Relaxed structures: C18H16Cl2N4Pd

Hydrostatic pressure was applied to C18H16Cl2N4Pd. The atoms and the lattice relaxed at each pressure.

C18H16Cl2N4Pd (P-1), relaxed in HSE06+D3 (VASP):
{"group": "P-1", "cell": {"a": 7.058, "b": 7.829, "c": 9.551, "alpha": 102.03, "beta": 103.97, "gamma": 114.8}, "sites": [["C", "2i", 0.0086, 0.3082, 0.5949], ["C", "2i", 0.0368, 0.1617, 0.3133], ["C", "2i", 0.1681, 0.8675, 0.6799], ["C", "2i", 0.1812, 0.794, 0.5392], ["C", "2i", 0.2124, 0.336, 0.5865], ["C", "2i", 0.2276, 0.2636, 0.4464], ["C", "2i", 0.3212, 0.3354, 0.0603], ["C", "2i", 0.4343, 0.6154, 0.2403], ["C", "2i", 0.4786, 0.6175, 0.8364], ["Cl", "2i", 0.2189, 0.8436, 0.0803], ["H", "2i", 0.0014, 0.6364, 0.2949], ["H", "2i", 0.0504, 0.1076, 0.2044], ["H", "2i", 0.2114, 0.2074, 0.9564], ["H", "2i", 0.3176, 0.9479, 0.784], ["H", "2i", 0.3416, 0.8177, 0.534], ["H", "2i", 0.3818, 0.6932, 0.8344], ["H", "2i", 0.3883, 0.2891, 0.441], ["H", "2i", 0.4487, 0.7528, 0.3057], ["N", "2i", 0.2696, 0.4823, 0.1094], ["N", "2i", 0.4091, 0.4401, 0.7224], ["Pd", "1c", 0, 0.5, 0]]}

C18H16Cl2N4Pd (P-1), relaxed in rVV10 (our DFT code):
{"group": "P-1", "cell": {"a": 7.01, "b": 7.728, "c": 9.388, "alpha": 101.94, "beta": 102.53, "gamma": 115.42}, "sites": [["C", "2i", 0.0018, 0.3098, 0.5957], ["C", "2i", 0.0326, 0.1555, 0.3085], ["C", "2i", 0.1741, 0.8709, 0.6825], ["C", "2i", 0.1886, 0.7939, 0.5389], ["C", "2i", 0.2073, 0.3347, 0.5849], ["C", "2i", 0.224, 0.2584, 0.4421], ["C", "2i", 0.3239, 0.331, 0.0597], ["C", "2i", 0.4365, 0.6165, 0.2429], ["C", "2i", 0.4743, 0.621, 0.8376], ["Cl", "2i", 0.2252, 0.8554, 0.0815], ["H", "2i", 0.0088, 0.6326, 0.2915], ["H", "2i", 0.0474, 0.0988, 0.1976], ["H", "2i", 0.2136, 0.201, 0.9551], ["H", "2i", 0.3237, 0.9517, 0.7869], ["H", "2i", 0.3505, 0.816, 0.5321], ["H", "2i", 0.3762, 0.6974, 0.8372], ["H", "2i", 0.386, 0.2816, 0.4349], ["H", "2i", 0.4511, 0.7566, 0.3091], ["N", "2i", 0.271, 0.4805, 0.1107], ["N", "2i", 0.4047, 0.4402, 0.7215], ["Pd", "1c", 0, 0.5, 0]]}

C18H16Cl2N4Pd (P-1), relaxed in r2SCAN+D3(BJ) (our DFT code):
{"group": "P-1", "cell": {"a": 7.005, "b": 7.707, "c": 9.379, "alpha": 101.54, "beta": 103.17, "gamma": 115.38}, "sites": [["C", "2i", 0.0049, 0.3093, 0.5955], ["C", "2i", 0.0363, 0.1595, 0.3103], ["C", "2i", 0.1704, 0.8694, 0.6819], ["C", "2i", 0.185, 0.7944, 0.5394], ["C", "2i", 0.2102, 0.3361, 0.5858], ["C", "2i", 0.2273, 0.2622, 0.4441], ["C", "2i", 0.3225, 0.3326, 0.0589], ["C", "2i", 0.4346, 0.6154, 0.2417], ["C", "2i", 0.4759, 0.6196, 0.838], ["Cl", "2i", 0.2217, 0.8505, 0.0806], ["H", "2i", 0.0057, 0.6346, 0.2925], ["H", "2i", 0.0511, 0.1047, 0.2001], ["H", "2i", 0.2123, 0.2038, 0.9543], ["H", "2i", 0.3197, 0.9504, 0.7864], ["H", "2i", 0.3468, 0.8181, 0.5336], ["H", "2i", 0.3773, 0.6949, 0.8367], ["H", "2i", 0.3893, 0.2876, 0.4382], ["H", "2i", 0.4489, 0.7542, 0.3079], ["N", "2i", 0.2697, 0.4808, 0.1096], ["N", "2i", 0.407, 0.4406, 0.7224], ["Pd", "1c", 0, 0.5, 0]]}

C18H16Cl2N4Pd (P-1), at 0.5 GPa, relaxed in HSE06+D3 (VASP):
{"group": "P-1", "cell": {"a": 7.001, "b": 7.71, "c": 9.433, "alpha": 102.09, "beta": 103.53, "gamma": 115.23}, "sites": [["C", "2i", 0.0033, 0.3054, 0.5925], ["C", "2i", 0.0353, 0.159, 0.3081], ["C", "2i", 0.1719, 0.8717, 0.6854], ["C", "2i", 0.187, 0.7983, 0.5433], ["C", "2i", 0.2096, 0.3345, 0.5842], ["C", "2i", 0.2266, 0.2619, 0.4428], ["C", "2i", 0.3224, 0.3333, 0.0579], ["C", "2i", 0.4352, 0.6159, 0.2423], ["C", "2i", 0.4762, 0.6189, 0.8382], ["Cl", "2i", 0.2219, 0.85, 0.0854], ["H", "2i", 0.0078, 0.6394, 0.2961], ["H", "2i", 0.0506, 0.1052, 0.1981], ["H", "2i", 0.2125, 0.2044, 0.9519], ["H", "2i", 0.3218, 0.9531, 0.7908], ["H", "2i", 0.3496, 0.8236, 0.5387], ["H", "2i", 0.3783, 0.695, 0.8374], ["H", "2i", 0.3891, 0.2881, 0.4376], ["H", "2i", 0.4493, 0.7546, 0.3098], ["N", "2i", 0.2699, 0.4814, 0.1094], ["N", "2i", 0.4068, 0.4398, 0.7216], ["Pd", "1c", 0, 0.5, 0]]}

C18H16Cl2N4Pd (P-1), at 0.5 GPa, relaxed in rVV10 (our DFT code):
{"group": "P-1", "cell": {"a": 6.927, "b": 7.658, "c": 9.241, "alpha": 100.75, "beta": 101.8, "gamma": 116.15}, "sites": [["C", "2i", 0.0034, 0.6887, 0.4042], ["C", "2i", 0.0291, 0.1482, 0.3095], ["C", "2i", 0.1791, 0.8748, 0.6812], ["C", "2i", 0.1944, 0.7935, 0.538], ["C", "2i", 0.2038, 0.3331, 0.5845], ["C", "2i", 0.2213, 0.2523, 0.4421], ["C", "2i", 0.326, 0.3305, 0.0633], ["C", "2i", 0.4373, 0.6165, 0.2435], ["C", "2i", 0.4709, 0.6208, 0.8342], ["Cl", "2i", 0.2259, 0.8573, 0.0793], ["H", "2i", 0.0144, 0.6275, 0.2915], ["H", "2i", 0.0449, 0.0879, 0.1989], ["H", "2i", 0.2159, 0.1999, 0.9601], ["H", "2i", 0.329, 0.9558, 0.7852], ["H", "2i", 0.3577, 0.8132, 0.5309], ["H", "2i", 0.3715, 0.6971, 0.8327], ["H", "2i", 0.3845, 0.2733, 0.4343], ["H", "2i", 0.451, 0.7568, 0.3079], ["N", "2i", 0.2716, 0.4799, 0.1125], ["N", "2i", 0.402, 0.4396, 0.7201], ["Pd", "1c", 0, 0.5, 0]]}

C18H16Cl2N4Pd (P-1), at 0.5 GPa, relaxed in r2SCAN+D3(BJ) (our DFT code):
{"group": "P-1", "cell": {"a": 6.937, "b": 7.609, "c": 9.287, "alpha": 101.76, "beta": 102.66, "gamma": 115.63}, "sites": [["C", "2i", 0.0011, 0.6945, 0.4068], ["C", "2i", 0.0353, 0.1584, 0.3055], ["C", "2i", 0.1739, 0.8723, 0.6868], ["C", "2i", 0.1913, 0.7988, 0.5431], ["C", "2i", 0.2068, 0.3338, 0.5836], ["C", "2i", 0.2265, 0.2612, 0.4407], ["C", "2i", 0.3247, 0.3316, 0.0576], ["C", "2i", 0.436, 0.617, 0.2436], ["C", "2i", 0.4724, 0.6198, 0.8389], ["Cl", "2i", 0.2239, 0.8556, 0.0835], ["H", "2i", 0.0133, 0.6391, 0.2937], ["H", "2i", 0.0522, 0.1048, 0.1944], ["H", "2i", 0.2147, 0.2019, 0.9513], ["H", "2i", 0.3234, 0.9537, 0.7924], ["H", "2i", 0.3555, 0.8244, 0.5378], ["H", "2i", 0.3723, 0.6952, 0.8385], ["H", "2i", 0.3906, 0.2876, 0.435], ["H", "2i", 0.4495, 0.7568, 0.3115], ["N", "2i", 0.2707, 0.4808, 0.1101], ["N", "2i", 0.404, 0.4391, 0.7215], ["Pd", "1c", 0, 0.5, 0]]}

C18H16Cl2N4Pd (P-1), at 1 GPa, relaxed in HSE06+D3 (VASP):
{"group": "P-1", "cell": {"a": 6.919, "b": 7.629, "c": 9.312, "alpha": 101.62, "beta": 102.91, "gamma": 115.58}, "sites": [["C", "2i", 0.0027, 0.6952, 0.4081], ["C", "2i", 0.0324, 0.155, 0.3064], ["C", "2i", 0.1768, 0.8745, 0.6867], ["C", "2i", 0.1935, 0.7996, 0.544], ["C", "2i", 0.2056, 0.3329, 0.5831], ["C", "2i", 0.2242, 0.2585, 0.4412], ["C", "2i", 0.3253, 0.3327, 0.0594], ["C", "2i", 0.4366, 0.6166, 0.2434], ["C", "2i", 0.4719, 0.6188, 0.8368], ["Cl", "2i", 0.2226, 0.8527, 0.0848], ["H", "2i", 0.0149, 0.6389, 0.2959], ["H", "2i", 0.0491, 0.0997, 0.1961], ["H", "2i", 0.2157, 0.2033, 0.9534], ["H", "2i", 0.3271, 0.9563, 0.7922], ["H", "2i", 0.358, 0.8244, 0.5391], ["H", "2i", 0.3724, 0.6949, 0.8359], ["H", "2i", 0.3884, 0.284, 0.4355], ["H", "2i", 0.4496, 0.7558, 0.3108], ["N", "2i", 0.271, 0.4812, 0.1107], ["N", "2i", 0.4034, 0.4389, 0.7205], ["Pd", "1c", 0, 0.5, 0]]}

C18H16Cl2N4Pd (P-1), at 1 GPa, relaxed in rVV10 (our DFT code):
{"group": "P-1", "cell": {"a": 6.876, "b": 7.596, "c": 9.117, "alpha": 100.01, "beta": 101.35, "gamma": 116.57}, "sites": [["C", "2i", 0.0067, 0.6876, 0.4045], ["C", "2i", 0.0257, 0.1425, 0.3087], ["C", "2i", 0.1832, 0.8782, 0.6815], ["C", "2i", 0.1986, 0.7938, 0.538], ["C", "2i", 0.2013, 0.3321, 0.5837], ["C", "2i", 0.2187, 0.2478, 0.4411], ["C", "2i", 0.3274, 0.3298, 0.0649], ["C", "2i", 0.4375, 0.6161, 0.2446], ["C", "2i", 0.4685, 0.621, 0.8325], ["Cl", "2i", 0.2267, 0.8594, 0.0791], ["H", "2i", 0.0177, 0.6237, 0.2916], ["H", "2i", 0.0419, 0.0796, 0.1981], ["H", "2i", 0.2177, 0.1991, 0.9618], ["H", "2i", 0.3335, 0.9597, 0.7855], ["H", "2i", 0.3626, 0.8121, 0.5306], ["H", "2i", 0.368, 0.6971, 0.831], ["H", "2i", 0.3825, 0.2671, 0.4326], ["H", "2i", 0.4502, 0.7565, 0.3087], ["N", "2i", 0.2716, 0.4791, 0.1139], ["N", "2i", 0.4003, 0.4395, 0.7189], ["Pd", "1c", 0, 0.5, 0]]}

C18H16Cl2N4Pd (P-1), at 1 GPa, relaxed in r2SCAN+D3(BJ) (our DFT code):
{"group": "P-1", "cell": {"a": 6.863, "b": 7.535, "c": 9.189, "alpha": 101.24, "beta": 102.12, "gamma": 115.95}, "sites": [["C", "2i", 0.0064, 0.6948, 0.4072], ["C", "2i", 0.0334, 0.1543, 0.3046], ["C", "2i", 0.1779, 0.8756, 0.6874], ["C", "2i", 0.197, 0.8003, 0.5434], ["C", "2i", 0.2036, 0.3327, 0.5828], ["C", "2i", 0.225, 0.2582, 0.4397], ["C", "2i", 0.3273, 0.3308, 0.0592], ["C", "2i", 0.4368, 0.6171, 0.2445], ["C", "2i", 0.4686, 0.62, 0.8373], ["Cl", "2i", 0.2248, 0.8578, 0.0826], ["H", "2i", 0.0196, 0.638, 0.2939], ["H", "2i", 0.0517, 0.0993, 0.1934], ["H", "2i", 0.2178, 0.2008, 0.9531], ["H", "2i", 0.3276, 0.9577, 0.793], ["H", "2i", 0.363, 0.8257, 0.538], ["H", "2i", 0.367, 0.6953, 0.8368], ["H", "2i", 0.3908, 0.2843, 0.4337], ["H", "2i", 0.449, 0.7572, 0.312], ["N", "2i", 0.2714, 0.4802, 0.1113], ["N", "2i", 0.4013, 0.4387, 0.7204], ["Pd", "1c", 0, 0.5, 0]]}

C18H16Cl2N4Pd (P-1), at 1.5 GPa, relaxed in HSE06+D3 (VASP):
{"group": "P-1", "cell": {"a": 6.861, "b": 7.563, "c": 9.196, "alpha": 100.85, "beta": 102.51, "gamma": 116.01}, "sites": [["C", "2i", 0.0069, 0.694, 0.4085], ["C", "2i", 0.0295, 0.15, 0.3058], ["C", "2i", 0.181, 0.878, 0.6869], ["C", "2i", 0.1984, 0.8002, 0.5441], ["C", "2i", 0.2027, 0.3324, 0.5824], ["C", "2i", 0.2219, 0.255, 0.4404], ["C", "2i", 0.3271, 0.3319, 0.0609], ["C", "2i", 0.4373, 0.6161, 0.2443], ["C", "2i", 0.469, 0.6194, 0.8353], ["Cl", "2i", 0.2229, 0.8548, 0.0852], ["H", "2i", 0.0194, 0.635, 0.2962], ["H", "2i", 0.0471, 0.0927, 0.1953], ["H", "2i", 0.2178, 0.2023, 0.9551], ["H", "2i", 0.3317, 0.9607, 0.7925], ["H", "2i", 0.3642, 0.8244, 0.539], ["H", "2i", 0.3682, 0.6951, 0.8344], ["H", "2i", 0.387, 0.2793, 0.4343], ["H", "2i", 0.4496, 0.7554, 0.3112], ["N", "2i", 0.2715, 0.4804, 0.1118], ["N", "2i", 0.4012, 0.4392, 0.7195], ["Pd", "1c", 0, 0.5, 0]]}

C18H16Cl2N4Pd (P-1), at 1.5 GPa, relaxed in rVV10 (our DFT code):
{"group": "P-1", "cell": {"a": 6.841, "b": 7.541, "c": 8.982, "alpha": 70.7, "beta": 79.05, "gamma": 63.17}, "sites": [["C", "2i", 0.0012, 0.6714, 0.0667], ["C", "2i", 0.0267, 0.7574, 0.441], ["C", "2i", 0.1136, 0.8642, 0.3093], ["C", "2i", 0.132, 0.6682, 0.5835], ["C", "2i", 0.1541, 0.3781, 0.8308], ["C", "2i", 0.1778, 0.3851, 0.2453], ["C", "2i", 0.305, 0.8817, 0.3195], ["C", "2i", 0.3233, 0.6848, 0.5958], ["C", "2i", 0.4082, 0.7927, 0.4629], ["Cl", "2i", 0.3671, 0.8603, 0.9215], ["H", "2i", 0.0199, 0.198, 0.036], ["H", "2i", 0.0314, 0.9308, 0.1988], ["H", "2i", 0.1201, 0.2595, 0.5682], ["H", "2i", 0.3058, 0.2449, 0.3087], ["H", "2i", 0.3312, 0.3021, 0.829], ["H", "2i", 0.3737, 0.9637, 0.2157], ["H", "2i", 0.4013, 0.6168, 0.7086], ["H", "2i", 0.4437, 0.1915, 0.5293], ["N", "2i", 0.0406, 0.5596, 0.7179], ["N", "2i", 0.2068, 0.5223, 0.115], ["Pd", "1e", 0.5, 0.5, 0]]}

C18H16Cl2N4Pd (P-1), at 1.5 GPa, relaxed in r2SCAN+D3(BJ) (our DFT code):
{"group": "P-1", "cell": {"a": 6.813, "b": 7.478, "c": 9.083, "alpha": 100.61, "beta": 101.75, "gamma": 116.27}, "sites": [["C", "2i", 0.01, 0.6939, 0.4074], ["C", "2i", 0.0303, 0.1497, 0.3039], ["C", "2i", 0.1819, 0.8788, 0.6876], ["C", "2i", 0.2009, 0.332, 0.5821], ["C", "2i", 0.2013, 0.8008, 0.5434], ["C", "2i", 0.2226, 0.2548, 0.4388], ["C", "2i", 0.3287, 0.3301, 0.0606], ["C", "2i", 0.4374, 0.6168, 0.2454], ["C", "2i", 0.4661, 0.6204, 0.836], ["Cl", "2i", 0.2253, 0.8595, 0.0822], ["H", "2i", 0.0233, 0.6346, 0.2937], ["H", "2i", 0.0491, 0.0926, 0.1925], ["H", "2i", 0.2194, 0.1999, 0.9547], ["H", "2i", 0.332, 0.9616, 0.7932], ["H", "2i", 0.3636, 0.6957, 0.8354], ["H", "2i", 0.3683, 0.8253, 0.5377], ["H", "2i", 0.3891, 0.2798, 0.4322], ["H", "2i", 0.4489, 0.7571, 0.3126], ["N", "2i", 0.2717, 0.4796, 0.1124], ["N", "2i", 0.3992, 0.4387, 0.7195], ["Pd", "1c", 0, 0.5, 0]]}

C18H16Cl2N4Pd (P-1), at 2 GPa, relaxed in HSE06+D3 (VASP):
{"group": "P-1", "cell": {"a": 6.813, "b": 7.507, "c": 9.093, "alpha": 100.18, "beta": 102.04, "gamma": 116.42}, "sites": [["C", "2i", 0.0093, 0.6921, 0.408], ["C", "2i", 0.0273, 0.1451, 0.306], ["C", "2i", 0.1839, 0.8803, 0.6863], ["C", "2i", 0.2009, 0.332, 0.5823], ["C", "2i", 0.2014, 0.7994, 0.5432], ["C", "2i", 0.2203, 0.2513, 0.4401], ["C", "2i", 0.3279, 0.3308, 0.0624], ["C", "2i", 0.4374, 0.6157, 0.2448], ["C", "2i", 0.4675, 0.6201, 0.8339], ["Cl", "2i", 0.2236, 0.8563, 0.084], ["H", "2i", 0.0218, 0.6306, 0.2953], ["H", "2i", 0.0452, 0.0849, 0.1955], ["H", "2i", 0.219, 0.2013, 0.9569], ["H", "2i", 0.3349, 0.9635, 0.7916], ["H", "2i", 0.3661, 0.6961, 0.8327], ["H", "2i", 0.3677, 0.8217, 0.5377], ["H", "2i", 0.3859, 0.2739, 0.4333], ["H", "2i", 0.449, 0.7552, 0.3112], ["N", "2i", 0.2715, 0.4796, 0.1127], ["N", "2i", 0.4, 0.4394, 0.7188], ["Pd", "1c", 0, 0.5, 0]]}

C18H16Cl2N4Pd (P-1), at 2 GPa, relaxed in rVV10 (our DFT code):
{"group": "P-1", "cell": {"a": 6.81, "b": 7.476, "c": 8.894, "alpha": 71.28, "beta": 79.31, "gamma": 63.25}, "sites": [["C", "2i", 0.0002, 0.3279, 0.9329], ["C", "2i", 0.0257, 0.7598, 0.4399], ["C", "2i", 0.1122, 0.8677, 0.3082], ["C", "2i", 0.1331, 0.6686, 0.5827], ["C", "2i", 0.156, 0.3776, 0.8304], ["C", "2i", 0.1773, 0.3857, 0.2463], ["C", "2i", 0.305, 0.8842, 0.3185], ["C", "2i", 0.3258, 0.6843, 0.5952], ["C", "2i", 0.41, 0.7936, 0.4622], ["Cl", "2i", 0.3664, 0.8618, 0.9211], ["H", "2i", 0.0216, 0.1972, 0.0361], ["H", "2i", 0.0283, 0.9356, 0.1975], ["H", "2i", 0.1223, 0.2562, 0.5696], ["H", "2i", 0.306, 0.2454, 0.3099], ["H", "2i", 0.3337, 0.3019, 0.8289], ["H", "2i", 0.3734, 0.9667, 0.2145], ["H", "2i", 0.4055, 0.6146, 0.7082], ["H", "2i", 0.4408, 0.1911, 0.53], ["N", "2i", 0.0419, 0.5593, 0.7172], ["N", "2i", 0.2061, 0.5231, 0.1157], ["Pd", "1e", 0.5, 0.5, 0]]}

C18H16Cl2N4Pd (P-1), at 2 GPa, relaxed in r2SCAN+D3(BJ) (our DFT code):
{"group": "P-1", "cell": {"a": 6.777, "b": 7.437, "c": 8.975, "alpha": 99.92, "beta": 101.37, "gamma": 116.68}, "sites": [["C", "2i", 0.0119, 0.6916, 0.407], ["C", "2i", 0.0277, 0.1446, 0.304], ["C", "2i", 0.1848, 0.8814, 0.6871], ["C", "2i", 0.1993, 0.3318, 0.582], ["C", "2i", 0.2039, 0.7999, 0.5427], ["C", "2i", 0.2206, 0.251, 0.4385], ["C", "2i", 0.329, 0.3291, 0.0619], ["C", "2i", 0.4374, 0.6161, 0.2459], ["C", "2i", 0.4651, 0.6212, 0.8349], ["Cl", "2i", 0.2262, 0.8606, 0.0815], ["H", "2i", 0.0248, 0.6292, 0.2932], ["H", "2i", 0.0466, 0.0849, 0.1925], ["H", "2i", 0.2198, 0.1989, 0.9562], ["H", "2i", 0.3352, 0.9647, 0.7926], ["H", "2i", 0.362, 0.6964, 0.8342], ["H", "2i", 0.3712, 0.8227, 0.5367], ["H", "2i", 0.3875, 0.2743, 0.4312], ["H", "2i", 0.4486, 0.7565, 0.3126], ["N", "2i", 0.2715, 0.4786, 0.1133], ["N", "2i", 0.3983, 0.4392, 0.7189], ["Pd", "1c", 0, 0.5, 0]]}
